Crystal record: Fe2Ni5Zn (I4/mmm)

The starting structure is a calculated one from the Alexandria database (agm005843635).

Method
Structure relaxed by PBEsol in a DFT program. Also run on that structure: the hybrid HSE06. Relaxed separately: the machine-learned potential MACE-MPA-0 and r2SCAN.

Computing times, on virtual CPUs of a shared AMD EPYC server
Method | k-points | One run
PBEsol | 10×10×10 | 1.7 min on 1 CPU
r2SCAN | 10×10×10 | 81 s on 1 CPU
HSE06 | 8×8×8 | 51 s on 16 CPUs
MACE-MPA-0 | n/a | under 1 s on 1 CPU
PBEsol+DMFT (w2dynamics) | 12×12×12 | not given
One run is the wall time to compute the 8-atom cell from scratch, at fixed geometry with those k-points, plus any analysis of its bands, orbitals and charges, which differs between methods. DMFT's k-points and times are for primitive cells, which can have fewer atoms, and one run covers its bands and all the iterations of its loop.

HSE06 tends to make a metal's bands too wide and its moments too large, so a GGA is often nearer to measurement. The density of states is a broadened average over interpolated bands, and can be 20% or more from the value at the Fermi level itself. Bulk Fe2Ni5Zn was computed with parallel spins. At its relaxed geometry under PBEsol, the lower of two antiparallel starts ends within 15 meV per magnetic atom, so the true order is left open.

Structure
{"space_group": "I4/mmm (No. 139)", "abc_angstrom": [3.518, 3.518, 14], "angles": [90, 90, 90], "sites": [["Fe", "4e", 0, 0, 0.2518], ["Ni", "2a", 0, 0, 0], ["Ni", "8g", 0, 0.5, 0.1271], ["Zn", "2b", 0, 0, 0.5]]}

Properties
Property | PBEsol | HSE06 | MACE-MPA-0 | r2SCAN
Formation energy (eV/atom) | −0.095 | n/a | −0.096 | −0.099
Spin moment per atom (μB) | 0.91 | 1.12 | n/a | 1.03
Volume per atom (Å³) | 10.83 | n/a | 11.49 | 11.09
Bulk modulus (GPa) | n/a | n/a | 170 | n/a
Density of states at E_F (states/eV per atom) | 0.83 | 0.38 | n/a | 0.68

It has no band gap in PBEsol, and the states at the Fermi level are mainly Ni d and Fe d. It has none in HSE06 either. Dynamical mean-field theory (PBEsol+DMFT in w2dynamics; U = 6.6 eV and J = 0.82 eV on Fe d; U = 8.5 eV and J = 0.93 eV on Ni d) describes the paramagnet at 600 K. Such results depend on U and J. The paramagnet is a bad metal, in which d electrons of Fe scatter too strongly to form quasiparticles, so it has no mass enhancement. It has unscreened d moments of up to 2.1 μB.

Stability
At 0 K, MACE-MPA-0 finds no imaginary vibration in a supercell of 32 atoms.